Crystal record: TaRhPtCu (F-43m)

This crystal was derived from TaRhCoCu (F-43m) by replacing Co by Pt.

Method
Structure relaxed by r2SCAN in our DFT code. Relaxed separately: the hybrid HSE06 (our DFT code), PBEsol (our DFT code) and the machine-learned potential PET-OMat-S.

Computing times, on virtual CPUs of a shared Intel Xeon server
Method | k-points | One run
r2SCAN (our DFT code) | 11×11×11 | 55 s on 1 CPU
r2SCAN (VASP) | 11×11×11 | not given
PBEsol (our DFT code) | 11×11×11 | 39 s on 1 CPU
OFR2 (VASP) | 11×11×11 | not given
r2SCAN+rVV10 (our DFT code) | 11×11×11 | 45 s on 1 CPU
HSE06 (our DFT code) | 9×9×9 | 80 s on 4 CPUs
HISS (our DFT code) | 9×9×9 | 92 s on 4 CPUs
PET-OMat-S | n/a | under 1 s on 1 CPU
PBEsol+DMFT (w2dynamics) | 16×16×16 | not given
One run is the wall time to compute the 4-atom cell from scratch, at fixed geometry with those k-points, plus any analysis of its bands, orbitals and charges, which differs between methods. DMFT's k-points and times are for primitive cells, which can have fewer atoms, and one run covers its bands and all the iterations of its loop.

A machine-learned potential finds that this structure, once disturbed, distorts and gains at least 132 meV per atom. The Fermi velocity is from interpolated bands, which at times puts it 10 to 20% too low. HSE06 tends to make a metal's bands too wide and its moments too large, so a GGA is often nearer to measurement. The density of states is a broadened average over interpolated bands, and can be 20% or more from the value at the Fermi level itself.

Structure
data_TaRhPtCu
_symmetry_space_group_name_H-M 'F-43m'
_symmetry_Int_Tables_number 216
_cell_length_a 6.168
_cell_length_b 6.168
_cell_length_c 6.168
_cell_angle_alpha 90
_cell_angle_beta 90
_cell_angle_gamma 90
loop_
_atom_site_label
_atom_site_fract_x
_atom_site_fract_y
_atom_site_fract_z
Pt1 0.25 0.25 0.25
Cu1 0 0 0.5
Rh1 0.25 0.25 0.75
Ta1 0 0 0

Stability
At 0 K, PBEsol finds it unstable against strain, though the hybrid HISS in our DFT code finds no imaginary vibration at the zone centre.

Properties
Formation energy (eV/atom): r2SCAN gives −0.456, HSE06 gives −0.548, PBEsol gives −0.404, PET-OMat-S gives −0.413
Volume per atom (Å³): r2SCAN gives 14.67, HSE06 gives 14.62, PBEsol gives 14.47, PET-OMat-S gives 15.01
Density of states at E_F (states/eV per atom): r2SCAN gives 0.70, HSE06 gives 0.57, PBEsol gives 0.74
Highest phonon at Γ (cm⁻¹): HSE06 gives 194, PBEsol gives 193, PET-OMat-S gives 183
Mean Fermi velocity (10⁵ m/s): r2SCAN gives 3.9, HSE06 gives 4.8, PBEsol gives 3.6

It has no band gap in r2SCAN. It has none in HSE06 or HISS either. Dynamical mean-field theory (PBEsol+DMFT in w2dynamics; U = 4.5 eV and J = 0.67 eV on Rh d) describes the paramagnet at 600 K. Such results depend on U and J. The paramagnet is a Fermi liquid. It has a mass enhancement of 1.1 and no large unscreened d moment.